Computed properties of Ga4Al3As6Bi (I-4m2)

This crystal was modelled from Ga4Al3As6Sb (I-4m2; itself made from GaAs by substitution) by replacing Sb by Bi.

Structure relaxed by PBEsol in the program VASP. Also run on that structure: r2SCAN (VASP). Relaxed separately: the machine-learned potential MACE-MPA-0.

Computing times, on virtual CPUs of a shared server
Method | k-points | One run
PBEsol (VASP) | 8×8×8 | 3.9 min on 8 CPUs
r2SCAN (VASP) | 8×8×8 | 15 min on 12 CPUs
MACE-MPA-0 | n/a | under 1 s on 1 CPU
One run is the wall time to compute the 14-atom cell from scratch, at fixed geometry with those k-points, plus any analysis of its bands, orbitals and charges, which differs between methods.

Spin-orbit coupling is left out of the properties listed below, though the crystal holds Bi.

The crystal is tetragonal (I-4m2). Its primitive cell in fractional coordinates:
a, b, c = 4.073, 4.073, 20.411 Å; α, β, γ = 95.73°, 84.27°, 90°
Al 0.7925 0.2075 0.4149
Al 0.2075 0.7925 0.5851
Al 0.5 0.5 0
Ga 0.638 0.362 0.7239
Ga 0.0691 0.9309 0.8618
Ga 0.9309 0.0691 0.1382
Ga 0.362 0.638 0.2761
As 0.1728 0.3272 0.6544
As 0.6036 0.8964 0.7928
As 0.0345 0.4655 0.931
As 0.4655 0.0345 0.069
As 0.8964 0.6036 0.2072
As 0.3272 0.1728 0.3456
Bi 0.75 0.75 0.5

At 0 K, MACE-MPA-0 finds no imaginary vibration in a supercell of 56 atoms.

Method | Band gap (eV) | Formation energy (eV/atom) | Volume per atom (Å³) | Bulk modulus (GPa)
PBEsol | 0.18 | −0.262 | 23.94 | n/a
MACE-MPA-0 | n/a | −0.307 | 24.77 | 62
r2SCAN | 0.62 | n/a | n/a | n/a